Relaxed structures: BaScGa8

Films of BaScGa8 with (010) faces were cut to different thicknesses. Each has the bulk's composition, and bare surfaces. Indices refer to the conventional cell of the ordered crystal (C2/m). The in-plane lattice was held at the bulk's, and all atoms relaxed.

BaScGa8 (C2/m), relaxed in PBEsol (GPAW):
{"group": "C2/m", "cell": {"a": 11.35, "b": 4.598, "c": 8.187, "beta": 110.04}, "sites": [["Ba", "2a", 0, 0, 0], ["Ga", "4i", 0.0875, 0.5, 0.3403], ["Ga", "4i", 0.1447, 0.5, 0.8129], ["Ga", "4i", 0.2174, 0, 0.3858], ["Ga", "4i", 0.2423, 0.5, 0.1655], ["Sc", "2c", 0, 0, 0.5]]}

The (010) surface of BaScGa8 (C2/m), 4.6 Å film, relaxed in PBEsol (GPAW):
20
Lattice="8.1868 -0.0004 0 -3.8896 10.6623 0 0 0 15.2991" pbc="T T F"
Ba -1.945 5.331 6.077
Ga 0.294 2.839 6.372
Ga 4.003 7.823 6.372
Ga 2.033 1.051 6.508
Ga 6.144 1.583 6.49
Ga 3.882 2.923 6.491
Ga 0.415 7.739 6.491
Ga -1.847 9.079 6.49
Ga 2.264 9.611 6.508
Sc 2.149 5.331 7.234
Sc 4.093 0 8.065
Ga 2.36 2.407 8.808
Ga 0.098 3.748 8.809
Ga 4.209 4.28 8.791
Ga 0.088 6.382 8.791
Ga 4.199 6.914 8.809
Ga 1.937 8.254 8.808
Ga 5.948 2.492 8.927
Ga -1.651 8.17 8.927
Ba 0 0 9.222

The (010) surface of BaScGa8 (C2/m), 6.9 Å film, relaxed in PBEsol (GPAW):
30
Lattice="8.1868 -0.0004 0 -3.8896 10.6623 0 0 0 17.5982" pbc="T T F"
Ga 6.141 1.638 6.4
Ga 0.482 2.794 6.373
Ga 3.867 2.949 6.422
Ba -1.945 5.331 6.358
Ga 0.431 7.713 6.422
Ga 3.815 7.868 6.373
Ga -1.843 9.024 6.4
Ga 2.308 0.922 6.541
Ga 1.989 9.74 6.541
Sc 2.149 5.331 7.031
Ba 0 0 8.799
Sc 4.093 0 8.799
Ga 2.267 2.363 8.799
Ga 6.028 2.585 8.799
Ga 0.142 3.864 8.799
Ga 4.09 4.22 8.799
Ga 0.207 6.442 8.799
Ga 4.156 6.798 8.799
Ga -1.73 8.077 8.799
Ga 2.03 8.299 8.799
Sc 2.149 5.331 10.567
Ga 2.308 0.922 11.057
Ga 1.989 9.74 11.057
Ga 6.141 1.638 11.198
Ga 0.482 2.794 11.225
Ga 3.867 2.949 11.176
Ba -1.945 5.331 11.24
Ga 0.431 7.713 11.176
Ga 3.815 7.868 11.225
Ga -1.843 9.024 11.198

The (010) surface of BaScGa8 (C2/m), 9.2 Å film, relaxed in PBEsol (GPAW):
40
Lattice="8.1868 -0.0004 0 -3.8896 10.6623 0 0 0 19.8972" pbc="T T F"
Ga 6.072 1.64 6.431
Ga 0.519 2.767 6.432
Ga 3.829 3.03 6.421
Ba -1.945 5.331 6.442
Ga 0.469 7.632 6.421
Ga 3.778 7.895 6.432
Ga -1.775 9.022 6.431
Ga 2.43 0.88 6.573
Ga 1.868 9.782 6.573
Sc 2.149 5.331 7.151
Ba 0 0 8.715
Ga 2.254 2.397 8.718
Ga 2.044 8.265 8.718
Ga 6.055 2.646 8.792
Ga 0.169 3.915 8.825
Ga 4.129 6.747 8.825
Ga -1.757 8.016 8.792
Ga 4.058 4.221 8.894
Ga 0.239 6.441 8.894
Sc 4.093 0 8.986
Sc 2.149 5.331 10.912
Ga 2.184 1.11 11.004
Ga 2.114 9.552 11.004
Ga 6.073 1.415 11.072
Ga 0.187 2.684 11.105
Ga 4.11 7.977 11.105
Ga -1.776 9.246 11.072
Ga 3.988 2.934 11.179
Ba -1.945 5.331 11.182
Ga 0.309 7.728 11.179
Sc 4.093 0 12.746
Ga 3.812 4.451 13.324
Ga 0.485 6.211 13.324
Ba 0 0 13.455
Ga 2.413 2.301 13.477
Ga 5.723 2.563 13.466
Ga 0.17 3.69 13.466
Ga 4.128 6.972 13.466
Ga -1.426 8.099 13.466
Ga 1.884 8.361 13.477
